Crystal record: Y2PN2 (I4/mmm)

This crystal was modelled from U2SbN2 (I4/mmm) by replacing Sb by P, then replacing U by Y.

How was it computed?
The DFT code relaxed the cell in PBEsol, with the DFT code's soft PAW datasets, plane waves to 420 eV, Gaussian smearing of 0.1 eV. A copy was also relaxed with the hybrid HSE06, the machine-learned potential MACE-MPA-0 and LDA.

Computing times, on virtual CPUs of a shared AMD EPYC server
Method | k-points | One run
PBEsol | 10×10×10 | 16 s on 1 CPU
LDA | 10×10×10 | 7.7 s on 1 CPU
HSE06 | 8×8×8 | 80 s on 4 CPUs
MACE-MPA-0 | n/a | under 1 s on 1 CPU
One run is the wall time to compute the 5-atom cell from scratch, at fixed geometry with those k-points, plus any analysis of its bands, orbitals and charges, which differs between methods.

The cell's proportions changed by 25% as it relaxed. A machine-learned potential finds that this structure, once disturbed, distorts and gains at least 395 meV per atom. The formation energy's elemental references include orthorhombic P. HSE06 tends to make a metal's bands too wide and its moments too large, so a GGA is often nearer to measurement. The density of states is a broadened average over interpolated bands, and can be 20% or more from the value at the Fermi level itself.

Where are the atoms?
The crystal is tetragonal (I4/mmm). Its primitive cell in JSON:
{"lattice_angstrom": [[-3.5406, 0.0, 0.0], [0.0, -3.5406, 0.0], [-1.7703, -1.7703, 6.5796]], "species": ["N", "N", "P", "Y", "Y"], "fractional": [[0.75, 0.25, 0.5], [0.25, 0.75, 0.5], [0.0, 0.0, 0.0], [0.6424, 0.6424, 0.7152], [0.3576, 0.3576, 0.2848]]}

What does the calculation predict?
Property | PBEsol | HSE06 | MACE-MPA-0 | LDA
Formation energy (eV/atom) | −0.739 | −0.562 | −0.609 | −0.880
Volume per atom (Å³) | 16.50 | 16.80 | 17.69 | 16.10
Density of states at E_F (states/eV per atom) | 0.43 | 0.36 | n/a | 0.43
Highest phonon at Γ (cm⁻¹) | 529 | n/a | 430 | 542

It has no band gap in PBEsol. It has none in HSE06 either. r2SCAN in a DFT program has no result, as it didn't converge within the allowed steps.

What is known of its stability?
At 0 K, PBEsol finds it unstable against strain, though LDA finds no imaginary vibration at the zone centre.